Relaxed structures: TiNbC

In TiNbC, every Nb atom was replaced by V, Zr or Mo. Each began in the structure of TiNbC, and the atoms and the lattice relaxed within its symmetry.

TiNbC (R-3m), relaxed in SG4 (VASP):
{"group": "R-3m", "cell": {"a": 3.091, "c": 29.071}, "sites": [["C", "6c", 0, 0, 0.2471], ["Nb", "6c", 0, 0, 0.3773], ["Ti", "6c", 0, 0, 0.1238]]}

TiNbC (R-3m), relaxed in HSE06 (our DFT code):
{"group": "R-3m", "cell": {"a": 3.096, "c": 29.316}, "sites": [["C", "6c", 0, 0, 0.247], ["Nb", "6c", 0, 0, 0.3772], ["Ti", "6c", 0, 0, 0.1229]]}

TiNbC (R-3m), relaxed in HISS (our DFT code):
{"group": "R-3m", "cell": {"a": 3.084, "c": 29.303}, "sites": [["C", "6c", 0, 0, 0.2468], ["Nb", "6c", 0, 0, 0.3771], ["Ti", "6c", 0, 0, 0.1226]]}

TiNbC (R-3m), relaxed in rev-vdW-DF2 (CP2K):
{"group": "R-3m", "cell": {"a": 3.115, "c": 29.292}, "sites": [["C", "6c", 0, 0, 0.2466], ["Nb", "6c", 0, 0, 0.3771], ["Ti", "6c", 0, 0, 0.1241]]}

TiVC (R-3m), unstable to distortion according to a learned potential, relaxed in PBEsol (our DFT code):
{"group": "R-3m", "cell": {"a": 2.979, "c": 27.458}, "sites": [["C", "6c", 0, 0, 0.2546], ["Ti", "6c", 0, 0, 0.1214], ["V", "6c", 0, 0, 0.3745]]}

TiVC (R-3m), unstable to distortion according to a learned potential, relaxed in SG4 (VASP):
{"group": "R-3m", "cell": {"a": 2.98, "c": 27.506}, "sites": [["C", "6c", 0, 0, 0.2546], ["Ti", "6c", 0, 0, 0.1214], ["V", "6c", 0, 0, 0.3745]]}

TiVC (R-3m), unstable to distortion according to a learned potential, relaxed in HSE06 (our DFT code):
{"group": "R-3m", "cell": {"a": 2.969, "c": 27.765}, "sites": [["C", "6c", 0, 0, 0.2548], ["Ti", "6c", 0, 0, 0.1211], ["V", "6c", 0, 0, 0.3751]]}

TiVC (R-3m), unstable to distortion according to a learned potential, relaxed in HISS (our DFT code):
{"group": "R-3m", "cell": {"a": 2.952, "c": 27.722}, "sites": [["C", "6c", 0, 0, 0.255], ["Ti", "6c", 0, 0, 0.1211], ["V", "6c", 0, 0, 0.3752]]}

TiZrC (R-3m), relaxed in r2SCAN (our DFT code):
{"group": "R-3m", "cell": {"a": 3.214, "c": 30.581}, "sites": [["C", "6c", 0, 0, 0.242], ["Ti", "6c", 0, 0, 0.1255], ["Zr", "6c", 0, 0, 0.3805]]}

TiZrC (R-3m), relaxed in PBEsol (our DFT code):
{"group": "R-3m", "cell": {"a": 3.185, "c": 30.232}, "sites": [["C", "6c", 0, 0, 0.2419], ["Ti", "6c", 0, 0, 0.1261], ["Zr", "6c", 0, 0, 0.3805]]}

TiZrC (R-3m), relaxed in SG4 (VASP):
{"group": "R-3m", "cell": {"a": 3.187, "c": 30.254}, "sites": [["C", "6c", 0, 0, 0.242], ["Ti", "6c", 0, 0, 0.1261], ["Zr", "6c", 0, 0, 0.3805]]}

TiZrC (R-3m), relaxed in HSE06 (our DFT code):
{"group": "R-3m", "cell": {"a": 3.199, "c": 30.519}, "sites": [["C", "6c", 0, 0, 0.2421], ["Ti", "6c", 0, 0, 0.1251], ["Zr", "6c", 0, 0, 0.3808]]}

TiZrC (R-3m), relaxed in HISS (our DFT code):
{"group": "R-3m", "cell": {"a": 3.191, "c": 30.517}, "sites": [["C", "6c", 0, 0, 0.242], ["Ti", "6c", 0, 0, 0.1248], ["Zr", "6c", 0, 0, 0.3808]]}

TiMoC (R-3m), relaxed in PBEsol (our DFT code):
{"group": "R-3m", "cell": {"a": 3.017, "c": 28.365}, "sites": [["C", "6c", 0, 0, 0.2509], ["Mo", "6c", 0, 0, 0.3745], ["Ti", "6c", 0, 0, 0.123]]}

TiMoC (R-3m), relaxed in SG4 (VASP):
{"group": "R-3m", "cell": {"a": 3.016, "c": 28.391}, "sites": [["C", "6c", 0, 0, 0.251], ["Mo", "6c", 0, 0, 0.3745], ["Ti", "6c", 0, 0, 0.1229]]}

TiMoC (R-3m), relaxed in HSE06 (our DFT code):
{"group": "R-3m", "cell": {"a": 3.022, "c": 28.373}, "sites": [["C", "6c", 0, 0, 0.251], ["Mo", "6c", 0, 0, 0.3745], ["Ti", "6c", 0, 0, 0.1223]]}

TiMoC (R-3m), relaxed in HISS (our DFT code):
{"group": "R-3m", "cell": {"a": 3.012, "c": 28.281}, "sites": [["C", "6c", 0, 0, 0.2509], ["Mo", "6c", 0, 0, 0.3745], ["Ti", "6c", 0, 0, 0.1221]]}

TiMoC (R-3m), relaxed in rev-vdW-DF2 (CP2K):
{"group": "R-3m", "cell": {"a": 3.039, "c": 28.569}, "sites": [["C", "6c", 0, 0, 0.2505], ["Mo", "6c", 0, 0, 0.3743], ["Ti", "6c", 0, 0, 0.1234]]}

TiMoC (R-3m), held on the lattice of TiNbC, relaxed in r2SCAN (our DFT code):
{"group": "R-3m", "cell": {"a": 3.112, "c": 29.413}, "sites": [["C", "6c", 0, 0, 0.2522], ["Mo", "6c", 0, 0, 0.3744], ["Ti", "6c", 0, 0, 0.1196]]}

TiMoC (R-3m), held on the lattice of TiNbC, relaxed in PBEsol (our DFT code):
{"group": "R-3m", "cell": {"a": 3.093, "c": 29.057}, "sites": [["C", "6c", 0, 0, 0.2521], ["Mo", "6c", 0, 0, 0.3746], ["Ti", "6c", 0, 0, 0.1201]]}

TiMoC (R-3m), held on the lattice of TiNbC, relaxed in SG4 (VASP):
{"group": "R-3m", "cell": {"a": 3.091, "c": 29.072}, "sites": [["C", "6c", 0, 0, 0.2522], ["Mo", "6c", 0, 0, 0.3746], ["Ti", "6c", 0, 0, 0.1201]]}

TiMoC (R-3m), held on the lattice of TiNbC, relaxed in HSE06 (our DFT code):
{"group": "R-3m", "cell": {"a": 3.096, "c": 29.316}, "sites": [["C", "6c", 0, 0, 0.2524], ["Mo", "6c", 0, 0, 0.3746], ["Ti", "6c", 0, 0, 0.1185]]}

TiMoC (R-3m), held on the lattice of TiNbC, relaxed in HISS (our DFT code):
{"group": "R-3m", "cell": {"a": 3.084, "c": 29.303}, "sites": [["C", "6c", 0, 0, 0.2524], ["Mo", "6c", 0, 0, 0.3744], ["Ti", "6c", 0, 0, 0.1177]]}
